Computed properties of WMo2O8 (P-3m1)

The starting structure is a calculated one from the Open Quantum Materials Database.

We optimised the atoms and lattice with plane-wave r2SCAN+rVV10 in VASP, keeping the symmetry. We then ran the hybrid HSE06 (VASP) and mTASK (VASP) on the result. For comparison we relaxed it with rev-vdW-DF2 (VASP).

Computing times, on virtual CPUs of a shared AMD EPYC server
Method | k-points | One run
r2SCAN+rVV10 (VASP) | 6×6×5 | not given
rev-vdW-DF2 (VASP) | 6×6×5 | not given
r2SCAN+SOC (VASP) | 6×6×5 | not given
mTASK (VASP) | 6×6×5 | not given
LAK (VASP) | 6×6×5 | not given
N12-SX (VASP) | 4×4×3 | not given
HSE06 (VASP) | 6×6×6 | not given
PBEsol+DMFT (w2dynamics) | 8×8×6 | 12 min on 8 CPUs
One run is the wall time to compute the 11-atom cell from scratch, at fixed geometry with those k-points, plus any analysis of its bands, orbitals and charges, which differs between methods. HSE06 (VASP) takes its exact exchange from every second k-point along each axis. DMFT's k-points and times are for primitive cells, which can have fewer atoms, and one run covers its bands and all the iterations of its loop.

Optical values are for the mean permittivity over polarisations, from direct transitions, broadened by 0.1 eV or more, and lack excitons, local fields and phonons. They have a k-mesh of their own (8×8×8), which can leave them a few per cent off. Free electrons have Gaussian fillings of 0.2 eV here, and an assumed damping of 0.1 eV. In tests on known metals, the reflectance of orange or red light was typically 5 points off, but up to 30 in coloured ones such as copper and gold. In tests on known crystals, the index and extinction at 193 nm were typically 0.1 off, and at times 0.6. HSE06 tends to make a metal's bands too wide and its moments too large, so a GGA is often nearer to measurement. mTASK is a more strongly nonlocal form of the meta-GGA TASK, made for the gaps of low-dimensional materials. The density of states is a broadened average over interpolated bands, and can be 20% or more from the value at the Fermi level itself.

data_WMo2O8
_symmetry_space_group_name_H-M 'P-3m1'
_symmetry_Int_Tables_number 164
_cell_length_a 5.654
_cell_length_b 5.654
_cell_length_c 5.983
_cell_angle_alpha 90
_cell_angle_beta 90
_cell_angle_gamma 120
loop_
_atom_site_label
_atom_site_fract_x
_atom_site_fract_y
_atom_site_fract_z
O1 0.6667 0.3333 0.4127
O2 0.162 0.324 0.1842
Mo1 0.3333 0.6667 0.3004
W1 0 0 0

Property | r2SCAN+rVV10 | HSE06 | rev-vdW-DF2 | mTASK
Formation energy (eV/atom) | −2.102 | n/a | −2.089 | n/a
Volume per atom (Å³) | 15.06 | n/a | 15.57 | n/a
Reflectance at 589 nm (%) | 28.4 | n/a | 17.9 | 26.6
Refractive index at 589 nm | 1.09 | n/a | 1.05 | 1.24
Extinction coefficient at 193 nm | 1.20 | n/a | 1.02 | 0.93
Density of states within 0.4 eV of E_F (states/eV per atom) | 0.27 | 0.20 | 0.28 | 0.26

It has no band gap in r2SCAN+rVV10, and the states at the Fermi level are mainly W d and Mo d. It has none in HSE06 either. Dynamical mean-field theory (PBEsol+DMFT in w2dynamics; U = 3.7 eV and J = 0.53 eV on Mo d; a static U of 8 eV on O p) describes the paramagnet at 600 K. Such results depend on U and J, and some true Mott insulators stay metals. The paramagnet is a Fermi liquid. It has a mass enhancement of 1.1 and no large unscreened d moment.